Relaxed structures: SiGe

One point defect at a time was put into SiGe: Si vacancy (site 1 of 5); Si vacancy (site 4 of 5). The perfect cell has 64 atoms. Its lattice was held, and the atoms relaxed.

SiGe (Pmm2), relaxed in r2SCAN:
{"group": "Pmm2", "cell": {"a": 3.926, "b": 15.699, "c": 5.545}, "sites": [["Ge", "1a", 0, 0, 0.2468], ["Ge", "1d", 0.5, 0.5, 0.0075], ["Ge", "2g", 0, 0.2491, 0.2567], ["Ge", "2h", 0.5, 0.2464, 0.9963], ["Ge", "2h", 0.5, 0.3746, 0.7454], ["Si", "1b", 0, 0.5, 0.256], ["Si", "1c", 0.5, 0, 0.9951], ["Si", "2g", 0, 0.1235, 0.5054], ["Si", "2g", 0, 0.3764, 0.4971], ["Si", "2h", 0.5, 0.1216, 0.7464]]}

SiGe (Pmm2), relaxed in PBEsol:
{"group": "Pmm2", "cell": {"a": 3.923, "b": 15.685, "c": 5.537}, "sites": [["Ge", "1a", 0, 0, 0.2466], ["Ge", "1d", 0.5, 0.5, 0.0078], ["Ge", "2g", 0, 0.249, 0.257], ["Ge", "2h", 0.5, 0.2461, 0.9961], ["Ge", "2h", 0.5, 0.3745, 0.7454], ["Si", "1b", 0, 0.5, 0.2563], ["Si", "1c", 0.5, 0, 0.995], ["Si", "2g", 0, 0.1234, 0.5057], ["Si", "2g", 0, 0.3765, 0.497], ["Si", "2h", 0.5, 0.1214, 0.746]]}
